Cubic Sc4AsP3 from first principles

This crystal was modelled from ScAs (Fm-3m) by replacing 75% of the As by P in an ordered pattern.

How was it computed?
Quantum ESPRESSO relaxed the cell in PBEsol, with GBRV 1.5 ultrasoft PBEsol pseudopotentials, cutoffs of 40 Ry for the orbitals and 320 Ry for the density, and Gaussian smearing of 0.1 eV. A copy was also relaxed with the machine-learned potential PET-OMAD-S.

Computing times, on virtual CPUs of a shared server
Method | k-points | One run
PBEsol (Quantum ESPRESSO) | 7×7×7 | 3.9 min on 1 CPU
r2SCAN (VASP) | 7×7×7 | not given
PET-OMAD-S | n/a | under 1 s on 1 CPU
One run is the wall time to compute the 8-atom cell from scratch, at fixed geometry with those k-points, plus any analysis of its bands, orbitals and charges, which differs between methods.

The formation energy's elemental references include orthorhombic P. The thermal expansion is from quasi-harmonic theory to first order, for the perfect crystal. Against 85 measured crystals, PBEsol's mean coefficient was typically 8% off in insulators and 12% in metals, mostly too low, and one time in ten a quarter off or more. The phonons were computed in supercells, with k-meshes of their own. The learned potential's expansion is only a rough guide: typically 10% off PBEsol's, and at times a third or more. The heat capacity is that of harmonic phonons and any free electrons at the static lattice, with the work of expansion. Against 97 measured crystals, PBEsol's heat capacity was typically 1.5% off, and one time in ten 5% or more.

Where are the atoms?
The crystal is cubic (Pm-3m). Its primitive cell in POSCAR format:
Sc4AsP3
1.0
0 5.29 0
0 0 5.29
5.29 0 0
Sc P As
4 3 1
Direct
0 0 0
0 0.5 0.5
0.5 0 0.5
0.5 0.5 0
0.5 0.5 0.5
0.5 0 0
0 0.5 0
0 0 0.5

What is known of its stability?
At 0 K, PBEsol finds no imaginary vibration at the zone centre. Its PBEsol energy of mixing from ScAs and ScP in the Fm-3m structure is +9 meV/atom.

What does the calculation predict?
Property | PBEsol | PET-OMAD-S
Formation energy (eV/atom) | −1.515 | −1.511
Volume per atom (Å³) | 18.50 | 18.51
Mean linear thermal expansion coefficient at 300 K (10⁻⁶/K) | 9.64 | 12.30
Heat capacity at constant pressure at 300 K (J/(K·mol of atoms)) | 22.6 | 22.8

It has no band gap in PBEsol.